Relaxed structures: Zr2Ti3Si4

Films of Zr2Ti3Si4 with (010) faces were cut to different thicknesses. Each has the bulk's composition, and bare surfaces. Indices refer to the conventional cell of the ordered crystal (P21/c). The in-plane lattice was held at the bulk's, and all atoms relaxed.

The (010) surface of Zr2Ti3Si4 (P21/c), 6.8 Å film, relaxed in r2SCAN:
18
Lattice="6.6356 0.0041 0 -2.2292 6.4531 0 0 0 18.7784" pbc="T T F"
Ti 1.178 1.493 6.573
Zr -1.196 4.558 6.765
Si 5.78 0.072 6.888
Si 3.337 2.664 7.307
Ti 3.28 0.008 7.679
Si 1.106 3.699 7.819
Si 0.842 0.048 8.608
Zr 5.537 2.029 8.918
Ti 3.309 4.807 8.91
Zr 2.219 2.027 9.86
Ti -0.009 4.805 9.869
Si 4.159 0.05 10.17
Si 4.423 3.701 10.959
Ti 6.598 0.01 11.099
Si 0.02 2.662 11.472
Si 2.462 0.07 11.891
Zr 2.121 4.56 12.013
Ti 4.496 1.495 12.206

The (010) surface of Zr2Ti3Si4 (P21/c), 6.8 Å film, relaxed in PBEsol:
18
Lattice="6.5961 -0.0015 0 -2.2213 6.4036 0 0 0 18.7784" pbc="T T F"
Ti 1.169 1.476 6.586
Zr -1.188 4.53 6.785
Si 5.726 0.067 6.904
Si 3.332 2.629 7.325
Ti 3.249 0.001 7.686
Si 1.098 3.671 7.838
Si 0.836 0.052 8.621
Zr 5.51 2.015 8.919
Ti 3.288 4.763 8.91
Zr 2.212 2.015 9.859
Ti -0.01 4.763 9.869
Si 4.134 0.051 10.157
Si 4.396 3.67 10.94
Ti 6.547 0.001 11.093
Si 0.034 2.63 11.453
Si 2.428 0.068 11.875
Zr 2.11 4.53 11.994
Ti 4.467 1.476 12.192

The (010) surface of Zr2Ti3Si4 (P21/c), 10.2 Å film, relaxed in r2SCAN:
27
Lattice="6.6356 0.0041 0 -2.2292 6.4531 0 0 0 22.1624" pbc="T T F"
Ti 1.203 1.49 6.546
Zr -1.185 4.559 6.744
Si 5.794 0.074 6.846
Si 3.339 2.657 7.319
Ti 3.303 0.003 7.69
Si 1.088 3.676 7.829
Si 0.856 0.058 8.58
Zr 5.53 2.002 8.878
Ti 3.287 4.846 8.852
Zr 2.21 2.008 9.894
Ti -0.021 4.831 9.851
Si 4.172 0.04 10.237
Si 4.407 3.738 10.828
Ti 0 0 11.081
Si 0 2.719 11.334
Si 0.234 6.417 11.925
Ti 4.427 1.626 12.311
Zr 2.196 4.449 12.268
Ti 1.119 1.612 13.31
Zr -1.124 4.456 13.284
Si 3.551 6.399 13.583
Si 3.318 2.781 14.333
Ti 3.333 0.001 14.473
Si 1.067 3.8 14.843
Si -1.388 6.383 15.316
Zr 5.591 1.898 15.418
Ti 3.203 4.967 15.616

The (010) surface of Zr2Ti3Si4 (P21/c), 10.2 Å film, relaxed in PBEsol:
27
Lattice="6.5961 -0.0015 0 -2.2213 6.4036 0 0 0 22.1624" pbc="T T F"
Ti 1.191 1.472 6.567
Zr -1.179 4.526 6.776
Si 5.739 0.066 6.87
Si 3.326 2.619 7.352
Ti 1.051 6.397 7.711
Si 1.077 3.642 7.864
Si 0.848 0.06 8.6
Zr 5.501 1.987 8.892
Ti 3.262 4.797 8.861
Zr 2.197 1.99 9.906
Ti -0.026 4.794 9.863
Si 4.151 0.038 10.234
Si 4.37 3.708 10.827
Ti 0 0 11.081
Si 0.004 2.694 11.335
Si 0.224 6.364 11.928
Ti 4.401 1.608 12.299
Zr 2.178 4.412 12.256
Ti 1.113 1.605 13.301
Zr -1.126 4.415 13.271
Si 3.527 6.342 13.562
Si 3.298 2.76 14.298
Ti 3.324 0.005 14.452
Si 1.048 3.783 14.81
Si -1.364 6.336 15.292
Zr 5.554 1.876 15.387
Ti 3.184 4.93 15.596

The (010) surface of Zr2Ti3Si4 (P21/c), 13.5 Å film, relaxed in r2SCAN:
36
Lattice="6.6356 0.0041 0 -2.2292 6.4531 0 0 0 25.5464" pbc="T T F"
Ti 1.198 1.49 6.538
Zr -1.192 4.565 6.731
Si 5.789 0.075 6.834
Si 3.336 2.653 7.314
Ti 1.07 6.453 7.681
Si 1.085 3.679 7.81
Si 0.848 0.061 8.572
Ti 3.287 4.843 8.841
Zr 5.527 2.002 8.868
Ti -0.029 4.831 9.833
Zr 2.203 2.007 9.883
Si 4.166 0.036 10.219
Si 4.417 3.746 10.826
Ti 6.629 0.011 11.081
Si 0 2.731 11.326
Si 0.228 6.409 11.911
Zr 2.201 4.468 12.238
Ti 4.441 1.603 12.268
Ti 1.124 1.601 13.278
Zr -1.117 4.466 13.309
Si 3.545 6.411 13.636
Si 3.318 2.733 14.22
Ti 3.311 0.009 14.465
Si 1.099 3.744 14.721
Si 0.848 0.034 15.328
Zr 5.521 2.009 15.663
Ti 3.288 4.833 15.714
Zr 2.209 2 16.678
Ti -0.031 4.841 16.705
Si 4.166 0.063 16.974
Si 4.403 3.681 17.736
Ti 4.388 6.455 17.865
Si 0.019 2.651 18.232
Si 2.471 0.073 18.712
Zr 2.126 4.567 18.815
Ti 4.516 1.492 19.008

The (010) surface of Zr2Ti3Si4 (P21/c), 13.5 Å film, relaxed in PBEsol:
36
Lattice="6.5961 -0.0015 0 -2.2213 6.4036 0 0 0 25.5464" pbc="T T F"
Ti 1.187 1.473 6.571
Zr -1.185 4.532 6.777
Si 5.736 0.068 6.872
Si 3.324 2.617 7.358
Ti 1.048 6.396 7.715
Si 1.076 3.646 7.857
Si 0.841 0.065 8.606
Zr 5.498 1.99 8.894
Ti 3.263 4.796 8.863
Zr 2.192 1.992 9.908
Ti -0.032 4.795 9.854
Si 4.147 0.036 10.227
Si 4.383 3.719 10.839
Ti 6.589 0.008 11.094
Si 0.007 2.709 11.34
Si 0.218 6.356 11.922
Zr 2.182 4.429 12.24
Ti 4.418 1.587 12.268
Ti 1.12 1.588 13.278
Zr -1.116 4.43 13.307
Si 3.516 6.355 13.624
Si 3.305 2.708 14.207
Ti 3.291 0.009 14.452
Si 1.085 3.72 14.708
Si 0.849 0.037 15.319
Zr 5.49 1.991 15.638
Ti 3.266 4.795 15.692
Zr 2.2 1.99 16.653
Ti -0.035 4.796 16.683
Si 4.139 0.064 16.941
Si 4.374 3.645 17.69
Ti 4.346 6.395 17.832
Si 0.026 2.618 18.189
Si 2.438 0.069 18.675
Zr 2.113 4.532 18.769
Ti 4.485 1.472 18.975
